Relaxed structures: Ti5Ru6Al

Films of Ti5Ru6Al with (001) faces were cut to different thicknesses. Each has the bulk's composition, and bare surfaces. Indices refer to the conventional cell of the ordered crystal (Immm). On the cubic axes of the simpler crystal in which Al and Ti aren't told apart, (001) is of the type {110}. The in-plane lattice was held at the bulk's, and all atoms relaxed.

The (001) surface of Ti5Ru6Al (Immm), 6.4 Å film, relaxed in r2SCAN:
12
Lattice="4.3128 0 0 0 6.112 0 0 0 17.3227" pbc="T T F"
Ti 0 3.056 6.502
Ti 0 0 6.609
Ru 2.156 1.546 6.595
Ru 2.156 4.566 6.595
Al 2.156 0 8.661
Ru 0 1.548 8.661
Ti 2.156 3.056 8.661
Ru 0 4.564 8.661
Ti 0 0 10.713
Ru 2.156 1.546 10.728
Ru 2.156 4.566 10.728
Ti 0 3.056 10.821

The (001) surface of Ti5Ru6Al (Immm), 6.4 Å film, relaxed in PBEsol:
12
Lattice="4.2882 0 0 0 6.0758 0 0 0 17.3227" pbc="T T F"
Ti 0 3.038 6.507
Ti 0 0 6.614
Ru 2.144 1.539 6.606
Ru 2.144 4.537 6.606
Al 2.144 0 8.661
Ru 0 1.541 8.661
Ti 2.144 3.038 8.661
Ru 0 4.535 8.661
Ti 0 0 10.709
Ru 2.144 1.539 10.717
Ru 2.144 4.537 10.717
Ti 0 3.038 10.816

The (001) surface of Ti5Ru6Al (Immm), 12.9 Å film, relaxed in r2SCAN:
24
Lattice="4.3128 0 0 0 6.112 0 0 0 23.7574" pbc="T T F"
Ti 0 3.056 6.475
Ti 0 0 6.624
Ru 2.156 1.553 6.593
Ru 2.156 4.559 6.593
Ti 2.156 3.056 8.608
Al 2.156 0 8.669
Ru 0 1.544 8.652
Ru 0 4.568 8.652
Ti 0 0 10.745
Ru 2.156 1.532 10.815
Ti 0 3.056 10.817
Ru 2.156 4.58 10.815
Ti 2.156 0 12.941
Ru 0 1.524 12.942
Ru 0 4.588 12.942
Ti 2.156 3.056 13.013
Ti 0 0 15.149
Ru 2.156 1.512 15.105
Al 0 3.056 15.088
Ru 2.156 4.6 15.105
Ti 2.156 3.056 17.134
Ru 0 1.503 17.164
Ru 0 4.609 17.164
Ti 2.156 0 17.283

The (001) surface of Ti5Ru6Al (Immm), 12.9 Å film, relaxed in PBEsol:
24
Lattice="4.2882 0 0 0 6.0758 0 0 0 23.7574" pbc="T T F"
Ti 0 3.038 6.504
Ti 0 0 6.646
Ru 2.144 1.545 6.625
Ru 2.144 4.531 6.625
Ti 2.144 3.038 8.63
Al 2.144 0 8.688
Ru 0 1.536 8.67
Ru 0 4.54 8.67
Ti 0 0 10.753
Ru 2.144 1.523 10.822
Ti 0 3.038 10.823
Ru 2.144 4.552 10.822
Ti 2.144 0 12.935
Ru 0 1.515 12.935
Ru 0 4.561 12.935
Ti 2.144 3.038 13.004
Ti 0 0 15.127
Ru 2.144 1.502 15.087
Al 0 3.038 15.069
Ru 2.144 4.574 15.087
Ru 0 1.493 17.132
Ti 2.144 3.038 17.112
Ru 0 4.583 17.132
Ti 2.144 0 17.253

The (001) surface of Ti5Ru6Al (Immm), 19.3 Å film, relaxed in r2SCAN:
36
Lattice="4.3128 0 0 0 6.112 0 0 0 30.1921" pbc="T T F"
Ti 0 3.056 6.46
Ti 0 0 6.606
Ru 2.156 1.552 6.566
Ru 2.156 4.56 6.566
Al 2.156 0 8.65
Ru 0 1.546 8.625
Ti 2.156 3.056 8.593
Ru 0 4.566 8.625
Ti 0 0 10.725
Ru 2.156 1.533 10.789
Ti 0 3.056 10.798
Ru 2.156 4.579 10.789
Ti 2.156 0 12.922
Ru 0 1.521 12.919
Ru 0 4.591 12.919
Ti 2.156 3.056 13.005
Ti 0 0 15.096
Ru 2.156 1.512 15.096
Al 0 3.056 15.096
Ru 2.156 4.6 15.096
Ti 2.156 3.056 17.187
Ti 2.156 0 17.271
Ru 0 1.521 17.273
Ru 0 4.591 17.273
Ru 2.156 1.533 19.403
Ti 0 3.056 19.394
Ru 2.156 4.579 19.403
Ti 0 0 19.467
Al 2.156 0 21.542
Ru 0 1.546 21.568
Ti 2.156 3.056 21.599
Ru 0 4.566 21.568
Ti 0 0 23.586
Ru 2.156 1.552 23.626
Ru 2.156 4.56 23.626
Ti 0 3.056 23.732

The (001) surface of Ti5Ru6Al (Immm), 19.3 Å film, relaxed in PBEsol:
36
Lattice="4.2882 0 0 0 6.0758 0 0 0 30.1921" pbc="T T F"
Ti 0 3.038 6.509
Ti 0 0 6.648
Ru 2.144 1.545 6.619
Ru 2.144 4.531 6.619
Ti 2.144 3.038 8.634
Al 2.144 0 8.688
Ru 0 1.537 8.664
Ru 0 4.538 8.664
Ti 0 0 10.753
Ru 2.144 1.524 10.817
Ti 0 3.038 10.824
Ru 2.144 4.552 10.817
Ti 2.144 0 12.936
Ru 0 1.511 12.934
Ru 0 4.565 12.934
Ti 2.144 3.038 13.016
Ti 0 0 15.096
Ru 2.144 1.503 15.096
Al 0 3.038 15.096
Ru 2.144 4.573 15.096
Ti 2.144 3.038 17.176
Ti 2.144 0 17.256
Ru 0 1.511 17.258
Ru 0 4.565 17.258
Ti 0 0 19.439
Ru 2.144 1.524 19.375
Ti 0 3.038 19.368
Ru 2.144 4.552 19.375
Al 2.144 0 21.504
Ru 0 1.537 21.528
Ru 0 4.538 21.528
Ti 2.144 3.038 21.558
Ti 0 0 23.544
Ru 2.144 1.545 23.573
Ru 2.144 4.531 23.573
Ti 0 3.038 23.683
